Relaxed structures: CCl3F3Si

In CCl3F3Si, every Si atom was replaced by Ge, Sn or Pb. Each began in the structure of CCl3F3Si, and the atoms and the lattice relaxed within its symmetry.

CCl3F3Si (C2/m), relaxed in r2SCAN+rVV10+SOC (our DFT code):
{"group": "C2/m", "cell": {"a": 11.596, "b": 9.19, "c": 6.049, "beta": 94.16}, "sites": [["C", "4i", 0.146, 0.5, 0.2394], ["Cl", "4i", 0.1703, 0, 0.3435], ["Cl", "8j", 0.1242, 0.1816, 0.8041], ["F", "4i", 0.1256, 0.5, 0.0163], ["F", "8j", 0.0931, 0.3819, 0.3167], ["Si", "4i", 0.1907, 0, 0.6773]]}

CCl3F3Ge (C2/m), relaxed in HSE06+D3 (VASP):
{"group": "C2/m", "cell": {"a": 12.127, "b": 9.459, "c": 6.401, "beta": 92.22}, "sites": [["C", "4i", 0.1433, 0.5, 0.2512], ["Cl", "4i", 0.1689, 0, 0.3502], ["Cl", "8j", 0.1244, 0.1832, 0.8062], ["F", "4i", 0.1246, 0.5, 0.0427], ["F", "8j", 0.0945, 0.3852, 0.3288], ["Ge", "4i", 0.194, 0, 0.6782]]}

CCl3F3Ge (C2/m), relaxed in r2SCAN+rVV10+SOC (our DFT code):
{"group": "C2/m", "cell": {"a": 11.856, "b": 9.285, "c": 6.108, "beta": 93.25}, "sites": [["C", "4i", 0.1408, 0.5, 0.2455], ["Cl", "4i", 0.1643, 0, 0.3313], ["Cl", "8j", 0.1222, 0.1878, 0.8094], ["F", "4i", 0.1218, 0.5, 0.0265], ["F", "8j", 0.0913, 0.3832, 0.3252], ["Ge", "4i", 0.1926, 0, 0.6765]]}

CCl3F3Sn (C2/m), relaxed in HSE06+D3 (VASP):
{"group": "C2/m", "cell": {"a": 12.75, "b": 9.269, "c": 6.743, "beta": 91.13}, "sites": [["C", "4i", 0.1401, 0.5, 0.2918], ["Cl", "4i", 0.1396, 0, 0.356], ["Cl", "8j", 0.122, 0.2025, 0.8353], ["F", "4i", 0.1059, 0.5, 0.1022], ["F", "8j", 0.1007, 0.3828, 0.3805], ["Sn", "4i", 0.1869, 0, 0.6867]]}

CCl3F3Sn (C2/m), relaxed in r2SCAN+rVV10+SOC (our DFT code):
{"group": "C2/m", "cell": {"a": 12.381, "b": 8.867, "c": 6.627, "beta": 91.89}, "sites": [["C", "4i", 0.1377, 0.5, 0.3024], ["Cl", "4i", 0.1309, 0, 0.35], ["Cl", "8j", 0.1196, 0.2128, 0.8435], ["F", "4i", 0.0959, 0.5, 0.1134], ["F", "8j", 0.1008, 0.3777, 0.3966], ["Sn", "4i", 0.1835, 0, 0.6885]]}

CCl3F3Pb (C2/m), relaxed in rVV10 (our DFT code):
{"group": "C2/m", "cell": {"a": 12.796, "b": 8.702, "c": 6.739, "beta": 93.59}, "sites": [["C", "4i", 0.1276, 0.5, 0.3202], ["Cl", "4i", 0.1236, 0, 0.3487], ["Cl", "8j", 0.1171, 0.2273, 0.8644], ["F", "4i", 0.0761, 0.5, 0.1407], ["F", "8j", 0.1026, 0.3736, 0.4218], ["Pb", "4i", 0.1873, 0, 0.7032]]}

CCl3F3Pb (C2/m), relaxed in r2SCAN+D3(BJ) (our DFT code):
{"group": "C2/m", "cell": {"a": 12.875, "b": 8.777, "c": 6.81, "beta": 92.9}, "sites": [["C", "4i", 0.1262, 0.5, 0.3095], ["Cl", "4i", 0.132, 0, 0.3618], ["Cl", "8j", 0.1181, 0.2206, 0.8553], ["F", "4i", 0.0793, 0.5, 0.1325], ["F", "8j", 0.1, 0.3767, 0.407], ["Pb", "4i", 0.1929, 0, 0.7053]]}

CCl3F3Pb (C2/m), relaxed in r2SCAN+rVV10+SOC (our DFT code):
{"group": "C2/m", "cell": {"a": 12.741, "b": 8.61, "c": 6.753, "beta": 93.35}, "sites": [["C", "4i", 0.1254, 0.5, 0.3149], ["Cl", "4i", 0.1308, 0, 0.3621], ["Cl", "8j", 0.1177, 0.2236, 0.8599], ["F", "4i", 0.0742, 0.5, 0.1391], ["F", "8j", 0.101, 0.3743, 0.415], ["Pb", "4i", 0.1933, 0, 0.7086]]}

CCl3F3Ge (C2/m), held on the lattice of CCl3F3Si, relaxed in HSE06+D3 (VASP):
{"group": "C2/m", "cell": {"a": 11.869, "b": 9.36, "c": 6.335, "beta": 92.37}, "sites": [["C", "4i", 0.141, 0.5, 0.2508], ["Cl", "4i", 0.1678, 0, 0.3455], ["Cl", "8j", 0.1228, 0.1853, 0.8063], ["F", "4i", 0.1224, 0.5, 0.0399], ["F", "8j", 0.091, 0.3841, 0.3286], ["Ge", "4i", 0.1932, 0, 0.6769]]}

CCl3F3Ge (C2/m), held on the lattice of CCl3F3Si, relaxed in r2SCAN+rVV10+SOC (our DFT code):
{"group": "C2/m", "cell": {"a": 11.588, "b": 9.167, "c": 6.056, "beta": 93.42}, "sites": [["C", "4i", 0.1386, 0.5, 0.2459], ["Cl", "4i", 0.1623, 0, 0.3261], ["Cl", "8j", 0.1212, 0.1904, 0.809], ["F", "4i", 0.1202, 0.5, 0.0245], ["F", "8j", 0.0877, 0.3818, 0.3252], ["Ge", "4i", 0.1916, 0, 0.6741]]}
